Relaxed structures: Zr2TiNbC2Si2

Biaxial strain was applied to Zr2TiNbC2Si2 in the (010) plane. Positive strain is tensile. Indices refer to the conventional cell of the ordered crystal (Pmm2). The atoms and the rest of the lattice relaxed, so that the only stress is the imposed one.

Zr2TiNbC2Si2 (Pmm2), relaxed in r2SCAN (VASP):
{"group": "Pmm2", "cell": {"a": 3.127, "b": 5.969, "c": 6.602}, "sites": [["C", "2h", 0.5, 0.2471, 0.8645], ["Nb", "1c", 0.5, 0, 0.6284], ["Si", "2g", 0, 0.2048, 0.338], ["Ti", "1a", 0, 0, 0.9729], ["Zr", "1b", 0, 0.5, 0.0078], ["Zr", "1d", 0.5, 0.5, 0.58]]}

Zr2TiNbC2Si2 (Pmm2), relaxed in PBEsol (VASP):
{"group": "Pmm2", "cell": {"a": 3.078, "b": 5.932, "c": 6.568}, "sites": [["C", "2h", 0.5, 0.2466, 0.8638], ["Nb", "1c", 0.5, 0, 0.6278], ["Si", "2g", 0, 0.207, 0.3366], ["Ti", "1a", 0, 0, 0.9745], ["Zr", "1b", 0, 0.5, 0.0085], ["Zr", "1d", 0.5, 0.5, 0.5824]]}

Zr2TiNbC2Si2 (Pmm2), -0.8% biaxial strain in the (010) plane, relaxed in r2SCAN (VASP):
{"group": "Pmm2", "cell": {"a": 3.103, "b": 5.989, "c": 6.546}, "sites": [["C", "2h", 0.5, 0.2471, 0.8644], ["Nb", "1c", 0.5, 0, 0.628], ["Si", "2g", 0, 0.2045, 0.3374], ["Ti", "1a", 0, 0, 0.9742], ["Zr", "1b", 0, 0.5, 0.0096], ["Zr", "1d", 0.5, 0.5, 0.5787]]}

Zr2TiNbC2Si2 (Pmm2), -0.8% biaxial strain in the (010) plane, relaxed in PBEsol (VASP):
{"group": "Pmm2", "cell": {"a": 3.053, "b": 5.953, "c": 6.515}, "sites": [["C", "2h", 0.5, 0.2466, 0.8638], ["Nb", "1c", 0.5, 0, 0.6275], ["Si", "2g", 0, 0.2066, 0.3361], ["Ti", "1a", 0, 0, 0.9756], ["Zr", "1b", 0, 0.5, 0.01], ["Zr", "1d", 0.5, 0.5, 0.581]]}

Zr2TiNbC2Si2 (Pmm2), +0.8% biaxial strain in the (010) plane, relaxed in r2SCAN (VASP):
{"group": "Pmm2", "cell": {"a": 3.153, "b": 5.952, "c": 6.652}, "sites": [["C", "2h", 0.5, 0.2472, 0.8645], ["Nb", "1c", 0.5, 0, 0.6287], ["Si", "2g", 0, 0.2049, 0.3387], ["Ti", "1a", 0, 0, 0.9715], ["Zr", "1b", 0, 0.5, 0.006], ["Zr", "1d", 0.5, 0.5, 0.5812]]}

Zr2TiNbC2Si2 (Pmm2), +0.8% biaxial strain in the (010) plane, relaxed in PBEsol (VASP):
{"group": "Pmm2", "cell": {"a": 3.102, "b": 5.912, "c": 6.62}, "sites": [["C", "2h", 0.5, 0.2466, 0.8638], ["Nb", "1c", 0.5, 0, 0.6281], ["Si", "2g", 0, 0.2074, 0.3371], ["Ti", "1a", 0, 0, 0.9734], ["Zr", "1b", 0, 0.5, 0.007], ["Zr", "1d", 0.5, 0.5, 0.5838]]}

Zr2TiNbC2Si2 (Pmm2), +1.6% biaxial strain in the (010) plane, relaxed in r2SCAN (VASP):
{"group": "Pmm2", "cell": {"a": 3.178, "b": 5.936, "c": 6.705}, "sites": [["C", "2h", 0.5, 0.2473, 0.8646], ["Nb", "1c", 0.5, 0, 0.629], ["Si", "2g", 0, 0.205, 0.3396], ["Ti", "1a", 0, 0, 0.97], ["Zr", "1b", 0, 0.5, 0.0042], ["Zr", "1d", 0.5, 0.5, 0.5824]]}

Zr2TiNbC2Si2 (Pmm2), +1.6% biaxial strain in the (010) plane, relaxed in PBEsol (VASP):
{"group": "Pmm2", "cell": {"a": 3.127, "b": 5.892, "c": 6.673}, "sites": [["C", "2h", 0.5, 0.2465, 0.8639], ["Nb", "1c", 0.5, 0, 0.6283], ["Si", "2g", 0, 0.2078, 0.3377], ["Ti", "1a", 0, 0, 0.9721], ["Zr", "1b", 0, 0.5, 0.0054], ["Zr", "1d", 0.5, 0.5, 0.5851]]}

Zr2TiNbC2Si2 (Pmm2), +1.6% biaxial strain in the (010) plane, other dimensions held, relaxed in r2SCAN (VASP):
{"group": "Pmm2", "cell": {"a": 3.178, "b": 5.971, "c": 6.705}, "sites": [["C", "2h", 0.5, 0.2472, 0.8642], ["Nb", "1c", 0.5, 0, 0.6296], ["Si", "2g", 0, 0.2046, 0.3397], ["Ti", "1a", 0, 0, 0.9702], ["Zr", "1b", 0, 0.5, 0.0039], ["Zr", "1d", 0.5, 0.5, 0.5824]]}

Zr2TiNbC2Si2 (Pmm2), +1.6% biaxial strain in the (010) plane, other dimensions held, relaxed in PBEsol (VASP):
{"group": "Pmm2", "cell": {"a": 3.127, "b": 5.932, "c": 6.673}, "sites": [["C", "2h", 0.5, 0.2465, 0.8634], ["Nb", "1c", 0.5, 0, 0.629], ["Si", "2g", 0, 0.2073, 0.3379], ["Ti", "1a", 0, 0, 0.9723], ["Zr", "1b", 0, 0.5, 0.0053], ["Zr", "1d", 0.5, 0.5, 0.5849]]}
